Monoclinic SnGeSe4 from first principles

The starting structure is that of SnSe2 (P-3m1), with 1/2 of the Sn replaced by Ge in one ordered arrangement.

How was it computed?
The geometry is from HSE06+D3 (VASP, 500 eV cutoff) under symmetry constraints. Values from r2SCAN+D3(BJ) (our DFT code) and the machine-learned potential MACE-MPA-0+D3(BJ) follow a separate relaxation.

Computing times, on virtual CPUs of a shared AMD EPYC server
Method | k-points | One run
HSE06+D3 (VASP) | 3×3×3 | not given
r2SCAN+D3(BJ) (our DFT code) | 4×4×4 | 82 s on 1 CPU
r2SCAN (VASP) | 4×4×4 | not given
HSE12 (VASP) | 2×2×2 | not given
MACE-MPA-0+D3(BJ) | n/a | under 1 s on 1 CPU
One run is the wall time to compute the 12-atom cell from scratch, at fixed geometry with those k-points, plus any analysis of its bands, orbitals and charges, which differs between methods. Semilocal runs correct the energies, forces and stresses of HSE06+D3 (VASP) for a coarse k-mesh, and a single run's time leaves them out.

HSE06+D3 (VASP): In tests on layered crystals, this functional mostly had a layer's own lattice within 1%, but put the layers 2 to 3% too far apart. The HSE06+D3 k-mesh is coarse, which can put its gap about 0.05 eV off.

Where are the atoms?
{"space_group": "C2/c (No. 15)", "abc_angstrom": [12.614, 7.41, 6.392], "angles": [90, 90.14, 90], "sites": [["Ge", "4e", 0, 0.622, 0.25], ["Se", "8f", 0.1221, 0.1371, 0.5945], ["Se", "8f", 0.1186, 0.3863, 0.0737], ["Sn", "4e", 0, 0.1273, 0.25]]}

Sn has 6 Se at 2.68 to 2.69 Å; Ge has 6 Se at 2.55 to 2.56 Å.

What does the calculation predict?
Property | Method and value
Band gap (eV) | HSE06+D3 gives 0.89, r2SCAN+D3(BJ) gives 0.46
Formation energy (eV/atom) | r2SCAN+D3(BJ) gives −0.295, MACE-MPA-0+D3(BJ) gives −0.301
Volume per atom (Å³) | HSE06+D3 gives 24.90, r2SCAN+D3(BJ) gives 24.58, MACE-MPA-0+D3(BJ) gives 23.65
Bulk modulus (GPa) | MACE-MPA-0+D3(BJ) gives 28
Harmonic-mean hole mass (m_e) | r2SCAN+D3(BJ) gives 0.40
Shear modulus (GPa) | MACE-MPA-0+D3(BJ) gives 16

rVV10 in our DFT code disagrees on the band gap, giving 0.00 eV. LDA in the program VASP disagrees on the band gap, giving 0.14 eV.

What is known of its stability?
At 0 K, rVV10 in our DFT code finds no imaginary vibration at the zone centre.